Relaxed structures: YGa2N3

In YGa2N3, one Ga atom in 8 (site 2 of 2) was replaced by Al, Mn or Zn. All runs used one cell of 24 atoms, in which the atoms and the lattice relaxed.

YGa2N3 (P3m1), relaxed in r2SCAN:
{"group": "P3m1", "cell": {"a": 3.347, "c": 8.361}, "sites": [["Ga", "1b", "1/3", "2/3", 0.6499], ["Ga", "1c", "2/3", "1/3", 0.3454], ["N", "1a", 0, 0, 0.7238], ["N", "1b", "1/3", "2/3", 0.4167], ["N", "1c", "2/3", "1/3", 0.1138], ["Y", "1a", 0, 0, 0.0004]]}

YGa2N3 (P3m1), relaxed in r2SCAN+rVV10:
{"group": "P3m1", "cell": {"a": 3.337, "c": 8.346}, "sites": [["Ga", "1b", "1/3", "2/3", 0.6499], ["Ga", "1c", "2/3", "1/3", 0.3456], ["N", "1a", 0, 0, 0.7236], ["N", "1b", "1/3", "2/3", 0.4167], ["N", "1c", "2/3", "1/3", 0.1141], ["Y", "1a", 0, 0, 0.0001]]}

Al substituting for Ga (site 2 of 2) in YGa2N3 (P3m1), 1 in 8, relaxed in r2SCAN:
{"group": "P3m1", "cell": {"a": 6.675, "c": 8.35}, "sites": [["Al", "1a", 0, 0, 0.3523], ["Ga", "1c", "2/3", "1/3", 0.6551], ["Ga", "3d", 0.0001, 0.5001, 0.3497], ["Ga", "3d", 0.166, 0.332, 0.6536], ["N", "1a", 0, 0, 0.5789], ["N", "1b", "1/3", "2/3", 0.2747], ["N", "1c", "2/3", "1/3", 0.8874], ["N", "3d", 0.166, 0.332, 0.8853], ["N", "3d", 0.3241, 0.1621, 0.2788], ["N", "3d", 0.5001, 0.0002, 0.5831], ["Y", "1b", "1/3", "2/3", 0.9977], ["Y", "3d", 0.3327, 0.1663, 0.0009]]}

Al substituting for Ga (site 2 of 2) in YGa2N3 (P3m1), 1 in 8, relaxed in PBE:
{"group": "P3m1", "cell": {"a": 6.742, "c": 8.403}, "sites": [["Al", "1a", 0, 0, 0.3514], ["Ga", "1c", "2/3", "1/3", 0.656], ["Ga", "3d", 0.0003, 0.5001, 0.3487], ["Ga", "3d", 0.1659, 0.3318, 0.6542], ["N", "1a", 0, 0, 0.5785], ["N", "1b", "1/3", "2/3", 0.2728], ["N", "1c", "2/3", "1/3", 0.8897], ["N", "3d", 0.1659, 0.3319, 0.8872], ["N", "3d", 0.3233, 0.1617, 0.2773], ["N", "3d", 0.5001, 0.0002, 0.5833], ["Y", "1b", "1/3", "2/3", 0.9971], ["Y", "3d", 0.3326, 0.1663, 0.0008]]}

Al substituting for Ga (site 2 of 2) in YGa2N3 (P3m1), 1 in 8, relaxed in r2SCAN+rVV10:
{"group": "P3m1", "cell": {"a": 6.657, "c": 8.335}, "sites": [["Al", "1a", 0, 0, 0.3523], ["Ga", "1c", "2/3", "1/3", 0.6549], ["Ga", "3d", 0.0001, 0.5, 0.3496], ["Ga", "3d", 0.166, 0.332, 0.6534], ["N", "1a", 0, 0, 0.5789], ["N", "1b", "1/3", "2/3", 0.2748], ["N", "1c", "2/3", "1/3", 0.8872], ["N", "3d", 0.166, 0.332, 0.8851], ["N", "3d", 0.3243, 0.1621, 0.279], ["N", "3d", 0.5001, 0.0002, 0.583], ["Y", "1b", "1/3", "2/3", 0.998], ["Y", "3d", 0.3327, 0.1664, 0.0012]]}

Mn substituting for Ga (site 2 of 2) in YGa2N3 (P3m1), 1 in 8, spin-polarized, relaxed in r2SCAN:
{"group": "P3m1", "cell": {"a": 6.714, "c": 8.336}, "sites": [["Ga", "1c", "2/3", "1/3", 0.655], ["Ga", "3d", 0.1671, 0.3342, 0.654], ["Ga", "3d", 0.5001, 0.0002, 0.3499], ["Mn", "1a", 0, 0, 0.3466], ["N", "1a", 0, 0, 0.5824], ["N", "1b", "1/3", "2/3", 0.2756], ["N", "1c", "2/3", "1/3", 0.8868], ["N", "3d", 0.0002, 0.5001, 0.5835], ["N", "3d", 0.1663, 0.3326, 0.8861], ["N", "3d", 0.3362, 0.1681, 0.2781], ["Y", "1b", "1/3", "2/3", 0.9981], ["Y", "3d", 0.3331, 0.1666, 0.0003]]}

Mn substituting for Ga (site 2 of 2) in YGa2N3 (P3m1), 1 in 8, spin-polarized, relaxed in PBE:
{"group": "P3m1", "cell": {"a": 6.77, "c": 8.391}, "sites": [["Ga", "1c", "2/3", "1/3", 0.6566], ["Ga", "3d", 0.0009, 0.5004, 0.3496], ["Ga", "3d", 0.1664, 0.3329, 0.6542], ["Mn", "1a", 0, 0, 0.3427], ["N", "1a", 0, 0, 0.5787], ["N", "1b", "1/3", "2/3", 0.2731], ["N", "1c", "2/3", "1/3", 0.8898], ["N", "3d", 0.0001, 0.5, 0.5837], ["N", "3d", 0.1659, 0.3319, 0.8874], ["N", "3d", 0.3311, 0.1655, 0.2781], ["Y", "1b", "1/3", "2/3", 0.9966], ["Y", "3d", 0.3323, 0.1661, 0.0011]]}

Mn substituting for Ga (site 2 of 2) in YGa2N3 (P3m1), 1 in 8, spin-polarized, relaxed in r2SCAN+rVV10:
{"group": "P3m1", "cell": {"a": 6.695, "c": 8.32}, "sites": [["Ga", "1c", "2/3", "1/3", 0.6549], ["Ga", "3d", 0.167, 0.3341, 0.6537], ["Ga", "3d", 0.5001, 0.0001, 0.3498], ["Mn", "1a", 0, 0, 0.3464], ["N", "1a", 0, 0, 0.5821], ["N", "1b", "1/3", "2/3", 0.2756], ["N", "1c", "2/3", "1/3", 0.8867], ["N", "3d", 0.0002, 0.5001, 0.5834], ["N", "3d", 0.1662, 0.3325, 0.8858], ["N", "3d", 0.3359, 0.1679, 0.2784], ["Y", "1b", "1/3", "2/3", 0.9982], ["Y", "3d", 0.3331, 0.1665, 0.0007]]}

Zn substituting for Ga (site 2 of 2) in YGa2N3 (P3m1), 1 in 8, spin-polarized, relaxed in r2SCAN:
{"group": "P3m1", "cell": {"a": 6.719, "c": 8.343}, "sites": [["Ga", "1c", "2/3", "1/3", 0.655], ["Ga", "3d", 0.1668, 0.3335, 0.6543], ["Ga", "3d", 0.5006, 0.0011, 0.3504], ["N", "1a", 0, 0, 0.5873], ["N", "1b", "1/3", "2/3", 0.2767], ["N", "1c", "2/3", "1/3", 0.8863], ["N", "3d", 0.0002, 0.5001, 0.5839], ["N", "3d", 0.1668, 0.3335, 0.8868], ["N", "3d", 0.3451, 0.1725, 0.2749], ["Y", "1b", "1/3", "2/3", 0.9992], ["Y", "3d", 0.3335, 0.1667, 0.9999], ["Zn", "1a", 0, 0, 0.3448]]}

Zn substituting for Ga (site 2 of 2) in YGa2N3 (P3m1), 1 in 8, spin-polarized, relaxed in PBE:
{"group": "P3m1", "cell": {"a": 6.788, "c": 8.399}, "sites": [["Ga", "1c", "2/3", "1/3", 0.6559], ["Ga", "3d", 0.1666, 0.3332, 0.6552], ["Ga", "3d", 0.5007, 0.0013, 0.3495], ["N", "1a", 0, 0, 0.5871], ["N", "1b", "1/3", "2/3", 0.2748], ["N", "1c", "2/3", "1/3", 0.8883], ["N", "3d", 0.0002, 0.5001, 0.5841], ["N", "3d", 0.1667, 0.3334, 0.8888], ["N", "3d", 0.345, 0.1725, 0.2732], ["Y", "1b", "1/3", "2/3", 0.9988], ["Y", "3d", 0.3335, 0.1668, 0.9997], ["Zn", "1a", 0, 0, 0.3437]]}

Zn substituting for Ga (site 2 of 2) in YGa2N3 (P3m1), 1 in 8, spin-polarized, relaxed in r2SCAN+rVV10:
{"group": "P3m1", "cell": {"a": 6.7, "c": 8.322}, "sites": [["Ga", "1c", "2/3", "1/3", 0.6549], ["Ga", "3d", 0.1668, 0.3336, 0.654], ["Ga", "3d", 0.5005, 0.0011, 0.3503], ["N", "1a", 0, 0, 0.5871], ["N", "1b", "1/3", "2/3", 0.2768], ["N", "1c", "2/3", "1/3", 0.8864], ["N", "3d", 0.0002, 0.5001, 0.5839], ["N", "3d", 0.1667, 0.3334, 0.8864], ["N", "3d", 0.3445, 0.1723, 0.2754], ["Y", "1b", "1/3", "2/3", 0.9994], ["Y", "3d", 0.3334, 0.1667, 0.0004], ["Zn", "1a", 0, 0, 0.3442]]}
